Computed properties of ZnGeHf2O6 (R3)

ZnGeHf2O6 was derived from ZnGeSn2O6 (R3; itself made from ZnSnO3 by substitution) by replacing Sn by Hf.

Method
The geometry is from PBEsol (VASP, 520 eV cutoff) under symmetry constraints. Single-point runs followed with the hybrid r2SCAN0 (VASP). Values from the machine-learned potential MACE-MPA-0 follow a separate relaxation.

Computing times, on virtual CPUs of a shared server
Method | k-points | Work | Runs | Total CPU time
PBEsol (VASP) | 6×6×6 | 3 cells of 10 atoms, relaxed, with phonons, elastic constants and permittivity | 113 | 14 h
r2SCAN (VASP) | 6×6×6 | 3 cells of 10 atoms, fixed geometry | 19 | 62 min
r2SCAN0 (VASP) | 3×3×3 | 3 cells of 10 atoms, fixed geometry | 3 | 46 min
MACE-MPA-0 | n/a | 3 cells of 10 atoms, relaxed, some with phonons and elastic constants | 131 | 2.3 min
This crystal was computed as one of a series. A total includes any relaxation, mostly from another method's geometry, and further runs for band edges, spin states, other properties or references, whose cells and meshes can differ.

A machine-learned potential finds that this structure, once disturbed, distorts and gains at least 13 meV per atom. The r2SCAN0 k-mesh misses a band edge, which was reached by a step of 0.38 eV along the PBEsol bands. A static permittivity above about 25 can be sensitive to the pseudopotential for Hf. Programs then differ by 10 to 40%, and two that agree can share an error.

Structure
The crystal is trigonal (R3). Its primitive cell in extended XYZ format, in Å:
10
Lattice="2.7093 1.5642 4.7318 -2.7093 1.5642 4.7318 0 -3.1284 4.7318" pbc="T T T"
O 1.791 -0.149 8.133
O -0.767 1.625 8.133
O -1.024 -1.476 8.133
O -1.565 0.252 5.75
O 1.001 1.229 5.75
O 0.564 -1.481 5.75
Zn 0 0 4.042
Ge 0 0 11.029
Hf 0 0 14.177
Hf 0 0 7.138

Properties
Band gap (eV): PBEsol gives 2.27, r2SCAN0 gives 4.32
Formation energy (eV/atom): PBEsol gives −2.582, MACE-MPA-0 gives −2.636
Volume per atom (Å³): PBEsol gives 12.03, MACE-MPA-0 gives 12.85
Mean static permittivity: PBEsol gives 126.1
Harmonic-mean electron mass (m_e): PBEsol gives 0.687

In PBEsol the gap is indirect; the valence edge is mainly O p and Ge s.

Stability
At 0 K, PBEsol finds it unstable against strain.